Hexagonal Zr2Zn2GaSn from first principles

Zr2Zn2GaSn was modelled from Zr2Zn2GaAl (P-6m2) by replacing Al by Sn.

Method
Structure relaxed by r2SCAN in a DFT program. Relaxed separately: the hybrid HSE06.

Computing times, on virtual CPUs of a shared AMD EPYC server
Method | k-points | One run
r2SCAN | 10×10×6 | 66 s on 1 CPU
r2SCAN (second run) | 10×10×6 | 36 s on 1 CPU
HSEsol | 8×8×5 | 63 s on 4 CPUs
HSE06 | 8×8×5 | 61 s on 4 CPUs
One run is the wall time to compute the 6-atom cell from scratch, at fixed geometry with those k-points, plus any analysis of its bands, orbitals and charges, which differs between methods.

A machine-learned potential finds that this structure, once disturbed, distorts and gains at least 42 meV per atom. The plasma energy is the unscreened one, from the bands' slopes on the Fermi surface, which was sampled on a fine grid of its own, and not on the k-mesh. It is not the plasmon's energy, which is shifted by transitions between bands. Among metals that have been measured, Drude fits to optical data mostly come within 10% of such values for simple and noble metals. They are up to about 40% lower for transition metals and their compounds, and lower still for strongly correlated ones. The mean over directions is a root mean square, and can be far from the value in any one direction: here the values in the basal plane and along c differ by a factor of up to 2.7. The product ρλ of resistivity and mean free path follows from the Fermi surface alone, which was sampled on a fine grid of its own, and not on the k-mesh. It assumes one mean free path λ for all electrons, and gives neither ρ nor λ by itself. The smaller it is, the less resistivity a thin film's or wire's surfaces add. As a guide to real films it is rough: among metals that have been measured, fits to resistivity against thickness match it for some, and are larger for most, at times tenfold. The mean over directions is a harmonic one, and can be far from the value in any one direction: here the values in the basal plane and along c differ by a factor of up to 5.6. HSE06 tends to make a metal's bands too wide and its moments too large, so a GGA is often nearer to measurement.

Structure
The crystal is hexagonal (P-6m2). Its primitive cell in extended XYZ format, in Å:
6
Lattice="4.374 0 0 -2.187 3.788 0 0 0 6.6513" pbc="T T T"
Sn 2.187 1.263 0
Zn 0 2.525 0
Zn 2.187 1.263 3.326
Ga 0 2.525 3.326
Zr 0 0 1.716
Zr 0 0 4.935

Stability
At 0 K, the machine-learned potential PET-OMAD-S finds a vibration that is very soft or unstable.

Properties
Property | r2SCAN | HSE06
Formation energy (eV/atom) | −0.419 | −0.423
Volume per atom (Å³) | 18.37 | 18.43
Drude plasma energy (mean over directions), in eV | 3.91 | n/a
Resistivity times mean free path, ρλ (mean over directions), in 10⁻¹⁶ Ω m² | 20.5 | n/a

It has no band gap in r2SCAN, and the states at the Fermi level are mainly Zr d. It has none in HSEsol or HSE06 either.